Relaxed structures: CsNbCl6

Hydrostatic pressure was applied to CsNbCl6. The atoms and the lattice relaxed at each pressure.

CsNbCl6 (R-3), relaxed in PBEsol (GPAW) (doubtful: two programs disagree under PBEsol):
{"group": "R-3", "cell": {"a": 9.447, "c": 8.788}, "sites": [["Cl", "18f", 0.0539, 0.8296, 0.6555], ["Cs", "3a", 0, 0, 0], ["Nb", "3b", 0, 0, 0.5]]}

CsNbCl6 (R-3), relaxed in r2SCAN (our DFT code) (doubtful: two programs disagree under PBEsol):
{"group": "R-3", "cell": {"a": 9.621, "c": 8.987}, "sites": [["Cl", "18f", 0.0545, 0.8325, 0.653], ["Cs", "3a", 0, 0, 0], ["Nb", "3b", 0, 0, 0.5]]}

CsNbCl6 (R-3), relaxed in LDA (VASP):
{"group": "R-3", "cell": {"a": 9.128, "c": 8.555}, "sites": [["Cl", "18f", 0.0503, 0.8209, 0.659], ["Cs", "3a", 0, 0, 0], ["Nb", "3b", 0, 0, 0.5]]}

CsNbCl6 (R-3), relaxed in r2SCAN-L (VASP):
{"group": "R-3", "cell": {"a": 9.465, "c": 8.875}, "sites": [["Cl", "18f", 0.0542, 0.8292, 0.6548], ["Cs", "3a", 0, 0, 0], ["Nb", "3b", 0, 0, 0.5]]}

CsNbCl6 (R-3), at 2 GPa, relaxed in HSE06 (our DFT code) (doubtful: two programs disagree under PBEsol):
{"group": "R-3", "cell": {"a": 9.323, "c": 8.731}, "sites": [["Cl", "18f", 0.0531, 0.827, 0.6561], ["Cs", "3a", 0, 0, 0], ["Nb", "3b", 0, 0, 0.5]]}

CsNbCl6 (R-3), at 2 GPa, relaxed in PBEsol (GPAW) (doubtful: two programs disagree under PBEsol):
{"group": "R-3", "cell": {"a": 9.068, "c": 8.493}, "sites": [["Cl", "18f", 0.0492, 0.8185, 0.6602], ["Cs", "3a", 0, 0, 0], ["Nb", "3b", 0, 0, 0.5]]}

CsNbCl6 (R-3), at 2 GPa, relaxed in r2SCAN (our DFT code) (doubtful: two programs disagree under PBEsol):
{"group": "R-3", "cell": {"a": 9.226, "c": 8.665}, "sites": [["Cl", "18f", 0.0504, 0.8218, 0.658], ["Cs", "3a", 0, 0, 0], ["Nb", "3b", 0, 0, 0.5]]}

CsNbCl6 (R-3), at 2 GPa, relaxed in r2SCAN-L (VASP):
{"group": "R-3", "cell": {"a": 9.145, "c": 8.59}, "sites": [["Cl", "18f", 0.0503, 0.82, 0.6593], ["Cs", "3a", 0, 0, 0], ["Nb", "3b", 0, 0, 0.5]]}

CsNbCl6 (R-3), at 4 GPa, relaxed in HSE06 (our DFT code) (doubtful: two programs disagree under PBEsol):
{"group": "R-3", "cell": {"a": 9.073, "c": 8.508}, "sites": [["Cl", "18f", 0.0503, 0.8201, 0.6596], ["Cs", "3a", 0, 0, 0], ["Nb", "3b", 0, 0, 0.5]]}

CsNbCl6 (R-3), at 4 GPa, relaxed in PBEsol (GPAW) (doubtful: two programs disagree under PBEsol):
{"group": "R-3", "cell": {"a": 8.877, "c": 8.308}, "sites": [["Cl", "18f", 0.0475, 0.8135, 0.6631], ["Cs", "3a", 0, 0, 0], ["Nb", "3b", 0, 0, 0.5]]}

CsNbCl6 (R-3), at 4 GPa, relaxed in r2SCAN (our DFT code) (doubtful: two programs disagree under PBEsol):
{"group": "R-3", "cell": {"a": 9.023, "c": 8.469}, "sites": [["Cl", "18f", 0.0489, 0.8167, 0.6611], ["Cs", "3a", 0, 0, 0], ["Nb", "3b", 0, 0, 0.5]]}

CsNbCl6 (R-3), at 4 GPa, relaxed in r2SCAN-L (VASP):
{"group": "R-3", "cell": {"a": 8.962, "c": 8.408}, "sites": [["Cl", "18f", 0.0485, 0.8152, 0.6621], ["Cs", "3a", 0, 0, 0], ["Nb", "3b", 0, 0, 0.5]]}

CsNbCl6 (R-3), at 6 GPa, relaxed in HSE06 (our DFT code) (doubtful: two programs disagree under PBEsol):
{"group": "R-3", "cell": {"a": 8.909, "c": 8.349}, "sites": [["Cl", "18f", 0.0488, 0.8158, 0.6621], ["Cs", "3a", 0, 0, 0], ["Nb", "3b", 0, 0, 0.5]]}

CsNbCl6 (R-3), at 6 GPa, relaxed in PBEsol (GPAW) (doubtful: two programs disagree under PBEsol):
{"group": "R-3", "cell": {"a": 8.74, "c": 8.174}, "sites": [["Cl", "18f", 0.0464, 0.81, 0.6652], ["Cs", "3a", 0, 0, 0], ["Nb", "3b", 0, 0, 0.5]]}

CsNbCl6 (R-3), at 6 GPa, relaxed in r2SCAN (our DFT code) (doubtful: two programs disagree under PBEsol):
{"group": "R-3", "cell": {"a": 8.88, "c": 8.327}, "sites": [["Cl", "18f", 0.0477, 0.8131, 0.6633], ["Cs", "3a", 0, 0, 0], ["Nb", "3b", 0, 0, 0.5]]}

CsNbCl6 (R-3), at 6 GPa, relaxed in r2SCAN-L (VASP):
{"group": "R-3", "cell": {"a": 8.83, "c": 8.279}, "sites": [["Cl", "18f", 0.0475, 0.8119, 0.664], ["Cs", "3a", 0, 0, 0], ["Nb", "3b", 0, 0, 0.5]]}

CsNbCl6 (R-3), at 8 GPa, relaxed in HSE06 (our DFT code):
{"group": "R-3", "cell": {"a": 8.783, "c": 8.224}, "sites": [["Cl", "18f", 0.0477, 0.8126, 0.664], ["Cs", "3a", 0, 0, 0], ["Nb", "3b", 0, 0, 0.5]]}

CsNbCl6 (R-3), at 8 GPa, relaxed in PBEsol (GPAW):
{"group": "R-3", "cell": {"a": 8.633, "c": 8.065}, "sites": [["Cl", "18f", 0.0456, 0.8073, 0.6669], ["Cs", "3a", 0, 0, 0], ["Nb", "3b", 0, 0, 0.5]]}

CsNbCl6 (R-3), at 8 GPa, relaxed in LDA (VASP):
{"group": "R-3", "cell": {"a": 8.544, "c": 7.978}, "sites": [["Cl", "18f", 0.0451, 0.8055, 0.6681], ["Cs", "3a", 0, 0, 0], ["Nb", "3b", 0, 0, 0.5]]}

CsNbCl6 (R-3), at 8 GPa, relaxed in r2SCAN-L (VASP):
{"group": "R-3", "cell": {"a": 8.721, "c": 8.168}, "sites": [["Cl", "18f", 0.046, 0.8088, 0.6656], ["Cs", "3a", 0, 0, 0], ["Nb", "3b", 0, 0, 0.5]]}
